Tetragonal YScAg4 from first principles

The starting structure is a calculated one from the Open Quantum Materials Database.

Structure relaxed by r2SCAN in our DFT code. Also run on that structure: the hybrid HSE06 (our DFT code). Relaxed separately: PBEsol (our DFT code) and the machine-learned potential PET-OMAD-S.

Computing times, on virtual CPUs of a shared AMD EPYC server
Method | k-points | One run
r2SCAN (our DFT code) | 11×11×4 | 47 s on 1 CPU
r2SCAN (VASP) | 11×11×4 | not given
PBEsol (our DFT code) | 11×11×4 | 34 s on 1 CPU
r2SCAN+rVV10 (our DFT code) | 11×11×4 | 38 s on 1 CPU
HSE06 (our DFT code) | 10×10×4 | 40 s on 8 CPUs
PET-OMAD-S | n/a | under 1 s on 1 CPU
One run is the wall time to compute the 6-atom cell from scratch, at fixed geometry with those k-points, plus any analysis of its bands, orbitals and charges, which differs between methods.

HSE06 tends to make a metal's bands too wide and its moments too large, so a GGA is often nearer to measurement. The density of states is a broadened average over interpolated bands, and can be 20% or more from the value at the Fermi level itself.

data_YScAg4
_symmetry_space_group_name_H-M 'P4/mmm'
_symmetry_Int_Tables_number 123
_cell_length_a 3.617
_cell_length_b 3.617
_cell_length_c 9.114
_cell_angle_alpha 90
_cell_angle_beta 90
_cell_angle_gamma 90
loop_
_atom_site_label
_atom_site_fract_x
_atom_site_fract_y
_atom_site_fract_z
Sc1 0.5 0.5 0.5
Y1 0 0 0
Ag1 0 0 0.34
Ag2 0.5 0.5 0.1811

At 0 K, PBEsol finds no imaginary vibration at the zone centre.

Property | Method and value
Formation energy (eV/atom) | r2SCAN gives −0.305, PBEsol gives −0.333, PET-OMAD-S gives −0.326
Volume per atom (Å³) | r2SCAN gives 19.88, PBEsol gives 19.25, PET-OMAD-S gives 19.22
Bulk modulus (GPa) | PBEsol gives 96, PET-OMAD-S gives 90
Density of states at E_F (states/eV per atom) | r2SCAN gives 0.41, HSE06 gives 0.34, PBEsol gives 0.43
Shear modulus (GPa) | PBEsol gives 40, PET-OMAD-S gives 36
Highest phonon at Γ (cm⁻¹) | PBEsol gives 221, PET-OMAD-S gives 224

It has no band gap in r2SCAN. It has none in HSE06 either.